Tetragonal TiNbSb from first principles

The starting structure is a calculated one from the Alexandria database (agm001846149).

Method
r2SCAN: meta-GGA DFT (our DFT code), gave the structure
HSE06: hybrid DFT (our DFT code), relaxed for itself

Computing times, on virtual CPUs of a shared AMD EPYC server
Method | k-points | One run
r2SCAN (our DFT code) | 11×11×11 | 42 s on 1 CPU
r2SCAN+SOC (our DFT code) | 11×11×11 | 50 s on 1 CPU
HSE06 (our DFT code) | 9×9×9 | 24 s on 4 CPUs
RPA@r2SCAN (VASP) | n/a | not given
PBEsol+DMFT (w2dynamics) | 16×16×16 | not given
One run is the wall time to compute the 3-atom cell from scratch, at fixed geometry with those k-points, plus any analysis of its bands, orbitals and charges, which differs between methods. The RPA's time for a cell covers about twenty starts of its program, on the primitive cell and several k-meshes, which count as one run. DMFT's k-points and times are for primitive cells, which can have fewer atoms, and one run covers its bands and all the iterations of its loop.

The plasma energy is the unscreened one, from the bands' slopes on the Fermi surface, which was sampled on a fine grid of its own, and not on the k-mesh. It is not the plasmon's energy, which is shifted by transitions between bands. Among metals that have been measured, Drude fits to optical data mostly come within 10% of such values for simple and noble metals. They are up to about 40% lower for transition metals and their compounds, and lower still for strongly correlated ones. The mean over directions is a root mean square. The resistivity is only the part that phonons cause in a perfect, ordered crystal, by the Boltzmann equation with harmonic phonons and no thermal expansion. In tests, half of 74 compounds measured 1.1 to 2 times r2SCAN's value, or 1.2 to 2.1 times PBEsol's, in part from their defects. A quarter measured more, carbides often several times as much, and a few about a third less than was computed. The mean over directions is the inverse of the mean conductivity, and is near a polycrystal's value. HSE06 tends to make a metal's bands too wide and its moments too large, so a GGA is often nearer to measurement.

Structure
The crystal is tetragonal (I4mm). Its primitive cell in fractional coordinates:
a, b, c = 3.546, 3.546, 5.095 Å; α, β, γ = 110.37°, 69.63°, 90°
Ti 0.001 0.999 0.9979
Nb 0.3387 0.6613 0.3225
Sb 0.6706 0.3294 0.6587

Properties
Method | Formation energy (eV/atom) | Volume per atom (Å³) | Resistivity from phonons at 300 K (mean over directions), in μΩ cm | Drude plasma energy (mean over directions), in eV
r2SCAN | −0.380 | 18.59 | 27.9 | 3.89
HSE06 | −0.432 | 18.29 | n/a | n/a

It has no band gap in r2SCAN, and the states at the Fermi level are mainly Ti d and Nb d. It has none in HSE06 either. Dynamical mean-field theory (PBEsol+DMFT in w2dynamics; U = 3 eV and J = 0.48 eV on Nb d; U = 3.7 eV and J = 0.57 eV on Ti d; a static U of 2 eV on Sb p) describes the paramagnet at 600 K. Such results depend on U and J, and some true Mott insulators stay metals. The paramagnet is a Fermi liquid. It has a mass enhancement of 1.2 and no large unscreened d moment.

Stability
At 0 K, r2SCAN finds no imaginary vibration in a supercell of 192 atoms. The RPA's numerical error is about 5 meV per atom in a crystal with a clear gap and 15 in one without, or at times three times that, so it doesn't resolve smaller differences. In RPA@r2SCAN (VASP), at the r2SCAN geometry, this crystal's formation energy from the elements is −0.404 eV/atom.